Relaxed structures: Al4CO4

In Al4CO4, one Al atom in 16 (site 3 of 3) was replaced by Ta or Re. All runs used one cell of 36 atoms, in which the atoms and the lattice relaxed.

Ta substituting for Al (site 3 of 3) in Al4CO4 (Cmc21), 1 in 16, relaxed in HSE06:
36
Lattice="-5.8209 -0.0151 -0.0207 -0.0229 -8.5275 0.0037 2.9546 4.267 9.143" pbc="T T T"
Al -5.812 -0.569 -0.012
Al -2.922 -7.752 0.713
Al 0.012 -3.459 0.739
C -2.896 -5.98 1.515
O -0.237 -4.994 1.59
C 0.025 -1.704 1.612
O -2.882 -0.575 1.812
Ta -4.435 -5.547 2.615
Al -4.209 -1.472 2.647
Al -1.414 -5.723 2.686
Al -1.541 -1.402 2.672
O -0.176 -6.871 3.188
O -2.841 -2.57 3.247
O -1.414 -4.756 4.248
O -4.396 -0.597 4.241
O -1.398 -0.563 4.275
O -4.225 -4.804 4.401
Al 0.022 0.519 4.57
Al -2.806 -3.672 4.658
Al -2.902 -0.848 5.27
Al 0.001 -5.115 5.368
C -2.871 -2.553 6.236
C 0.019 1.666 6.174
O -2.917 0.536 6.341
O 0.023 -3.733 6.431
Al -1.587 1.4 7.171
Al 1.603 1.433 7.224
Al 1.359 -2.85 7.267
Al -1.294 -2.831 7.27
O -2.881 2.608 7.686
O 0.039 -1.666 7.769
O -1.441 0.526 8.734
O 1.51 -3.752 8.835
O -1.456 -3.735 8.842
O 1.437 0.617 8.824
Al 0.021 -0.451 9.122

Ta substituting for Al (site 3 of 3) in Al4CO4 (Cmc21), 1 in 16, relaxed in PBEsol:
36
Lattice="-5.8432 -0.0086 -0.0318 -0.0134 -8.5119 0.0077 2.9785 4.2516 9.1653" pbc="T T T"
Al -2.952 -4.684 -0.001
Al -5.837 -0.554 -0.02
Al -2.931 -7.737 0.709
Al 0.025 -3.458 0.759
C -2.928 -5.97 1.535
O -0.256 -5.022 1.579
C 0.03 -1.693 1.61
O -2.895 -0.583 1.806
Ta -4.472 -5.505 2.612
Al -4.22 -1.507 2.638
Al -1.431 -5.748 2.706
Al -1.535 -1.399 2.666
O -0.124 -6.871 3.179
O -2.825 -2.588 3.242
O -4.401 -0.619 4.24
O -1.401 -4.77 4.266
O -1.39 -0.554 4.273
O -4.229 -4.78 4.395
Al 0.05 0.505 4.582
Al -2.788 -3.671 4.675
Al -2.898 -0.848 5.268
Al 0.022 -5.109 5.387
C -2.857 -2.544 6.247
C 0.036 1.655 6.183
O -2.923 0.545 6.337
O 0.046 -3.713 6.443
Al -1.583 1.407 7.17
Al 1.618 1.432 7.248
Al -1.279 -2.812 7.287
Al 1.389 -2.834 7.29
O -2.882 2.625 7.678
O 0.063 -1.65 7.8
O -1.441 0.529 8.737
O -1.443 -3.723 8.86
O 1.536 -3.739 8.863
O 1.458 0.624 8.861

Ta substituting for Al (site 3 of 3) in Al4CO4 (Cmc21), 1 in 16, relaxed in r2SCAN:
36
Lattice="-5.8247 -0.0151 -0.0236 -0.0229 -8.5091 0.0045 2.9611 4.2569 9.1424" pbc="T T T"
Al -5.818 -0.56 -0.011
Al -2.927 -7.735 0.718
Al 0.014 -3.457 0.747
C -2.905 -5.959 1.515
O -0.24 -5.009 1.571
C 0.025 -1.699 1.611
O -2.887 -0.579 1.813
Ta -4.441 -5.532 2.618
Al -4.213 -1.486 2.645
Al -1.416 -5.729 2.681
Al -1.54 -1.406 2.669
O -0.169 -6.881 3.173
O -2.837 -2.584 3.237
O -1.404 -4.756 4.243
O -4.396 -0.61 4.242
O -1.399 -0.568 4.274
O -4.223 -4.792 4.406
Al 0.026 0.507 4.571
Al -2.796 -3.671 4.662
Al -2.902 -0.846 5.272
Al 0.008 -5.103 5.372
C -2.866 -2.548 6.236
C 0.022 1.661 6.17
O -2.918 0.543 6.336
O 0.028 -3.719 6.433
Al -1.586 1.408 7.164
Al 1.605 1.44 7.224
Al -1.291 -2.816 7.27
Al 1.366 -2.836 7.268
O -2.881 2.622 7.674
O 0.045 -1.647 7.763
O -1.442 0.533 8.729
O -1.453 -3.72 8.845
O 1.512 -3.736 8.84
O 1.443 0.626 8.826
Al 0.023 -0.438 9.121

Ta substituting for Al (site 3 of 3) in Al4CO4 (Cmc21), 1 in 16, relaxed in r2SCAN+D3(BJ)-ATM:
36
Lattice="-5.8179 -0.0152 -0.0249 -0.0232 -8.4759 0.0051 2.9599 4.2398 9.1211" pbc="T T T"
Al -5.811 -0.553 -0.009
Al -2.926 -7.704 0.719
Al 0.014 -3.444 0.747
C -2.904 -5.93 1.512
O -0.242 -5.002 1.556
C 0.025 -1.692 1.608
O -2.885 -0.58 1.808
Ta -4.439 -5.51 2.611
Al -4.207 -1.491 2.637
Al -1.414 -5.715 2.673
Al -1.538 -1.406 2.662
O -0.167 -6.866 3.16
O -2.83 -2.588 3.224
O -1.397 -4.742 4.232
O -4.391 -0.618 4.234
O -1.397 -0.572 4.266
O -4.215 -4.777 4.401
Al 0.028 0.498 4.562
Al -2.789 -3.662 4.655
Al -2.898 -0.844 5.261
Al 0.011 -5.083 5.361
C -2.86 -2.539 6.223
C 0.024 1.652 6.156
O -2.915 0.545 6.317
O 0.03 -3.701 6.418
Al -1.584 1.409 7.144
Al 1.604 1.442 7.206
Al -1.287 -2.799 7.254
Al 1.367 -2.82 7.252
O -2.876 2.623 7.648
O 0.048 -1.63 7.741
O -1.44 0.535 8.706
O -1.45 -3.699 8.827
O 1.511 -3.716 8.823
O 1.443 0.633 8.809
Al 0.024 -0.428 9.1

Re substituting for Al (site 3 of 3) in Al4CO4 (Cmc21), 1 in 16, spin-polarized, relaxed in HSE06:
36
Lattice="-5.765 0.0145 -0.0035 0.0218 -8.598 -0.0219 2.8775 4.3151 9.1578" pbc="T T T"
Al -2.841 -7.838 0.644
Al 0.003 -3.434 0.75
C -2.711 -6.077 1.456
C 0.026 -1.68 1.605
O -2.845 -0.533 1.818
O -0.14 -4.766 1.876
Re -4.191 -5.683 2.5
Al -4.176 -1.39 2.666
Al -1.528 -1.393 2.682
Al -1.322 -5.696 2.768
O -0.067 -6.862 3.208
O -2.85 -2.555 3.212
O -1.518 -4.826 4.333
O -4.349 -4.716 4.295
O -4.348 -0.525 4.255
O -1.387 -0.532 4.275
Al -2.896 -3.697 4.609
Al 0.023 0.565 4.587
Al -0.017 -5.145 5.325
Al -2.875 -0.826 5.293
C -2.884 -2.555 6.193
C 0.002 1.699 6.196
O -0.013 -3.771 6.419
O -2.893 0.533 6.401
Al -1.321 -2.861 7.227
Al 1.315 -2.877 7.223
Al -1.575 1.419 7.224
Al 1.57 1.425 7.237
O -0.002 -1.68 7.749
O -2.873 2.62 7.738
O 1.489 -3.798 8.778
O -1.453 -3.75 8.81
O -1.442 0.559 8.819
O 1.402 0.592 8.845
Al -0.008 -0.483 9.106
Al -2.879 3.758 9.144

Re substituting for Al (site 3 of 3) in Al4CO4 (Cmc21), 1 in 16, spin-polarized, relaxed in PBEsol:
36
Lattice="-5.7836 0.0219 -0.0168 0.0329 -8.601 -0.0226 2.9022 4.3136 9.1853" pbc="T T T"
Al -2.842 -7.842 0.629
Al 0.004 -3.441 0.755
C -2.713 -6.097 1.466
C 0.04 -1.684 1.605
O -2.843 -0.542 1.805
O -0.148 -4.782 1.886
Re -4.198 -5.661 2.483
Al -4.178 -1.403 2.657
Al -1.514 -1.391 2.679
Al -1.338 -5.718 2.794
O -0.022 -6.858 3.206
O -2.836 -2.56 3.212
O -4.354 -4.699 4.275
O -4.347 -0.532 4.251
O -1.372 -0.518 4.273
O -1.508 -4.838 4.363
Al -2.885 -3.698 4.617
Al 0.053 0.565 4.598
Al 0.005 -5.146 5.342
Al -2.866 -0.824 5.288
C -2.867 -2.548 6.198
C 0.019 1.699 6.207
O 0.017 -3.757 6.427
O -2.896 0.54 6.4
Al 1.348 -2.864 7.246
Al -1.303 -2.848 7.239
Al -1.57 1.429 7.225
Al 1.581 1.423 7.263
O -2.873 2.635 7.737
O 0.021 -1.67 7.782
O -1.432 -3.75 8.822
O 1.524 -3.798 8.799
O -1.444 0.567 8.821
O 1.413 0.597 8.884
Al -0.014 -0.473 9.157
Al -2.873 3.762 9.159

Re substituting for Al (site 3 of 3) in Al4CO4 (Cmc21), 1 in 16, spin-polarized, relaxed in r2SCAN:
36
Lattice="-5.7687 0.0152 -0.0059 0.0229 -8.5865 -0.0219 2.8825 4.3089 9.1608" pbc="T T T"
Al -2.842 -7.832 0.646
Al 0.002 -3.43 0.754
C -2.708 -6.069 1.448
C 0.029 -1.678 1.605
O -2.844 -0.539 1.818
O -0.148 -4.763 1.879
Re -4.185 -5.676 2.493
Al -4.177 -1.399 2.665
Al -1.524 -1.398 2.682
Al -1.327 -5.701 2.774
O -0.068 -6.87 3.2
O -2.846 -2.567 3.206
O -1.514 -4.826 4.34
O -4.354 -4.705 4.298
O -4.347 -0.534 4.256
O -1.385 -0.538 4.277
Al -2.894 -3.697 4.612
Al 0.028 0.557 4.589
Al -0.014 -5.137 5.333
Al -2.874 -0.825 5.296
C -2.881 -2.551 6.194
C 0.005 1.695 6.196
O -0.009 -3.761 6.423
O -2.893 0.538 6.398
Al 1.321 -2.865 7.225
Al -1.319 -2.848 7.228
Al -1.574 1.427 7.221
Al 1.572 1.432 7.237
O 0.003 -1.663 7.744
O -2.872 2.632 7.73
O 1.493 -3.788 8.782
O -1.448 -3.74 8.813
O -1.446 0.564 8.816
O 1.406 0.6 8.849
Al -0.008 -0.472 9.107
Al -2.877 3.759 9.146

Re substituting for Al (site 3 of 3) in Al4CO4 (Cmc21), 1 in 16, spin-polarized, relaxed in r2SCAN+D3(BJ)-ATM:
36
Lattice="-5.7623 0.0152 -0.0059 0.023 -8.5578 -0.0222 2.8793 4.2949 9.1395" pbc="T T T"
Al -2.838 -7.804 0.646
Al 0.002 -3.418 0.754
C -2.704 -6.044 1.442
C 0.031 -1.67 1.601
O -2.839 -0.541 1.813
O -0.15 -4.749 1.876
Re -4.183 -5.661 2.486
Al -4.171 -1.4 2.658
Al -1.52 -1.399 2.675
Al -1.328 -5.689 2.768
O -0.069 -6.859 3.186
O -2.841 -2.569 3.193
O -4.341 -0.538 4.247
O -1.515 -4.818 4.333
O -4.352 -4.69 4.288
O -1.382 -0.543 4.27
Al -2.891 -3.69 4.604
Al 0.03 0.55 4.58
Al -0.016 -5.121 5.322
Al -2.87 -0.823 5.284
C -2.879 -2.543 6.181
C 0.006 1.688 6.182
O -0.01 -3.746 6.407
O -2.889 0.54 6.382
Al 1.319 -2.85 7.207
Al -1.318 -2.833 7.211
Al -1.572 1.427 7.203
Al 1.572 1.433 7.219
O 0.003 -1.647 7.719
O -2.867 2.634 7.706
O 1.492 -3.77 8.763
O -1.446 -3.72 8.794
O -1.445 0.567 8.796
O 1.405 0.605 8.83
Al -0.008 -0.464 9.085
Al -2.873 3.752 9.127
